Relaxed structures: MgV2O6

In MgV2O6, a fraction x of the V atoms was replaced by Ta. Every composition used one cell of 9 atoms with 2 of these sites, and the atoms and the lattice relaxed.

MgV2O6 (Amm2), relaxed in PBE+U (our DFT code):
{"group": "Amm2", "cell": {"a": 5.189, "b": 5.471, "c": 9.779}, "sites": [["Mg", "2a", 0, 0, 0.4344], ["O", "2a", 0, 0, 0.2307], ["O", "2b", 0.5, 0, 0.7765], ["O", "8f", 0.2416, 0.222, 0.9965], ["V", "2a", 0, 0, 0.0618], ["V", "2b", 0.5, 0, 0.9385]]}

MgV2O6 (Amm2), relaxed in PBE (CP2K):
{"group": "Amm2", "cell": {"a": 5.189, "b": 5.492, "c": 9.728}, "sites": [["Mg", "2a", 0, 0, 0.4359], ["O", "2a", 0, 0, 0.2309], ["O", "2b", 0.5, 0, 0.7756], ["O", "8f", 0.2422, 0.2224, 0.9965], ["V", "2a", 0, 0, 0.0607], ["V", "2b", 0.5, 0, 0.9391]]}

MgTaVO6 (Amm2), relaxed in PBE+U (our DFT code):
{"group": "Amm2", "cell": {"a": 5.456, "b": 5.547, "c": 9.648}, "sites": [["Mg", "2a", 0, 0, 0.4423], ["O", "2a", 0, 0, 0.233], ["O", "2b", 0.5, 0, 0.758], ["O", "8f", 0.2306, 0.224, 0.9986], ["Ta", "2b", 0.5, 0, 0.9381], ["V", "2a", 0, 0, 0.0624]]}

MgTaVO6 (Amm2), relaxed in r2SCAN (our DFT code):
{"group": "Amm2", "cell": {"a": 5.409, "b": 5.499, "c": 9.439}, "sites": [["Mg", "2a", 0, 0, 0.4458], ["O", "2a", 0, 0, 0.2349], ["O", "2b", 0.5, 0, 0.7535], ["O", "8f", 0.231, 0.2241, 0.9988], ["Ta", "2b", 0.5, 0, 0.9364], ["V", "2a", 0, 0, 0.0621]]}

MgTa2O6 (Amm2), relaxed in PBE+U (our DFT code):
{"group": "Amm2", "cell": {"a": 5.538, "b": 5.57, "c": 10.271}, "sites": [["Mg", "2a", 0, 0, 0.4323], ["O", "2a", 0, 0, 0.2429], ["O", "2b", 0.5, 0, 0.7678], ["O", "8f", 0.2377, 0.2292, 0.9953], ["Ta", "2a", 0, 0, 0.0671], ["Ta", "2b", 0.5, 0, 0.9368]]}

MgTa2O6 (Amm2), relaxed in PBE (CP2K):
{"group": "Amm2", "cell": {"a": 5.52, "b": 5.56, "c": 10.231}, "sites": [["Mg", "2a", 0, 0, 0.4317], ["O", "2a", 0, 0, 0.2418], ["O", "2b", 0.5, 0, 0.7691], ["O", "8f", 0.2377, 0.2278, 0.9953], ["Ta", "2a", 0, 0, 0.0667], ["Ta", "2b", 0.5, 0, 0.9373]]}
